Ba2Ag2PSb (P-6m2)

Ba2Ag2PSb was built from Ba2Ag2PAs (P-6m2; itself made from BaAgP by substitution) by replacing As by Sb.

PBEsol: plane-wave DFT (our DFT code), gave the structure
HSE06: hybrid DFT (our DFT code), at the PBEsol geometry
SevenNet-0: machine-learned potential, relaxed for itself

Computing times, on virtual CPUs of a shared Intel Xeon (Granite Rapids) server
Method | k-points | One run
PBEsol (our DFT code) | 10×10×5 | 36 s on 1 CPU
MS2 (VASP) | 10×10×5 | not given
HSE06 (our DFT code) | 6×6×3 | 3 min on 2 CPUs
SevenNet-0 | n/a | under 1 s on 1 CPU
One run is the wall time to compute the 6-atom cell from scratch, at fixed geometry with those k-points, plus any analysis of its bands, orbitals and charges, which differs between methods.

The formation energy's elemental references include orthorhombic P.

The crystal is hexagonal (P-6m2). Its primitive cell in fractional coordinates:
a, b, c = 4.635, 4.635, 8.966 Å; α, β, γ = 90°, 90°, 120°
P 0.6667 0.3333 0.5
Sb 0.3333 0.6667 0
Ag 0.3333 0.6667 0.5
Ag 0.6667 0.3333 0
Ba 0 0 0.2632
Ba 0 0 0.7368

At 0 K, PBEsol finds no imaginary vibration at the zone centre.

Band gap (eV): PBEsol gives 0.00, HSE06 gives 0.45
Formation energy (eV/atom): PBEsol gives −0.756, SevenNet-0 gives −0.777
Volume per atom (Å³): PBEsol gives 27.81, SevenNet-0 gives 29.68
Bulk modulus (GPa): PBEsol gives 51, SevenNet-0 gives 46
Shear modulus (GPa): PBEsol gives 29, SevenNet-0 gives 18
Highest TO phonon at Γ (cm⁻¹): PBEsol gives 182, SevenNet-0 gives 149

It has no band gap in PBEsol.